Crystal record: Sr3PbO4 (Pm-3m)

Sr3PbO4 was built from SrO (Fm-3m) by replacing 25% of the Sr by Pb in an ordered pattern.

How was it computed?
Our DFT code relaxed the cell in r2SCAN, with our DFT code's soft PAW datasets, plane waves to 500 eV, Gaussian smearing of 0.02 eV. That geometry also served for the hybrid HSE06 (VASP). A copy was also relaxed with PBEsol (our DFT code).

Computing times, on virtual CPUs of a shared AMD EPYC server
Method | k-points | One run
r2SCAN (our DFT code) | 5×5×5 | 12 s on 1 CPU
r2SCAN (VASP) | 5×5×5 | not given
PBEsol (our DFT code) | 5×5×5 | 8.9 s on 1 CPU
MVS (VASP) | 5×5×5 | not given
SCAN (VASP) | 5×5×5 | not given
B1WC (VASP) | 3×3×3 | not given
HSE06 (VASP) | 3×3×3 | not given
RPA@r2SCAN (VASP) | n/a | not given
One run is the wall time to compute the 8-atom cell from scratch, at fixed geometry with those k-points, plus any analysis of its bands, orbitals and charges, which differs between methods. The RPA's time for a cell covers about twenty starts of its program, on the primitive cell and several k-meshes, which count as one run.

A machine-learned potential finds that this structure, once disturbed, distorts and gains at least 9 meV per atom. Spin-orbit coupling is left out of the properties listed below, though the crystal holds Pb.

What does the calculation predict?
Property | r2SCAN | HSE06 | PBEsol
Band gap (eV) | 1.85 | 2.17 | 1.47
Formation energy (eV/atom) | −2.521 | n/a | −2.381
Volume per atom (Å³) | 17.27 | n/a | 16.91
Bulk modulus (GPa) | n/a | n/a | 96
Harmonic-mean electron mass (m_e) | 0.347 | n/a | 0.311
Harmonic-mean hole mass (m_e) | 0.19 | n/a | 0.16

In r2SCAN the gap is direct in this ordered cell; the valence edge is mainly O p and Pb s; the conduction edge is mainly Pb p. MVS in the program VASP disagrees on the harmonic-mean electron mass, giving 0.612 m_e. The cohesive energies that follow leave out zero-point motion and spin-orbit coupling. Auxiliary-field quantum Monte Carlo (AFQMC, in our DFT code with VASP) gives a cohesive energy of 4.96 ± 0.10 eV/atom at the r2SCAN geometry, while PBEsol gives 5.16, r2SCAN gives 4.95, Hartree-Fock gives 2.86 and the RPA on Hartree-Fock's orbitals gives 4.53.

What is known of its stability?
At 0 K, PBEsol finds it unstable, with imaginary vibration at the zone centre (down to 142i cm⁻¹). The RPA's numerical error is about 5 meV per atom in a crystal with a clear gap and 15 in one without, or at times three times that, so it doesn't resolve smaller differences. In RPA@r2SCAN (VASP), at the r2SCAN geometry, this crystal's formation energy from the elements is −2.558 eV/atom.

Where are the atoms?
{"space_group": "Pm-3m (No. 221)", "abc_angstrom": [5.169, 5.169, 5.169], "angles": [90, 90, 90], "sites": [["O", "1b", 0.5, 0.5, 0.5], ["O", "3d", 0, 0, 0.5], ["Pb", "1a", 0, 0, 0], ["Sr", "3c", 0, 0.5, 0.5]]}

Sr has 6 O at 2.58 Å; Pb has 6 O at 2.58 Å.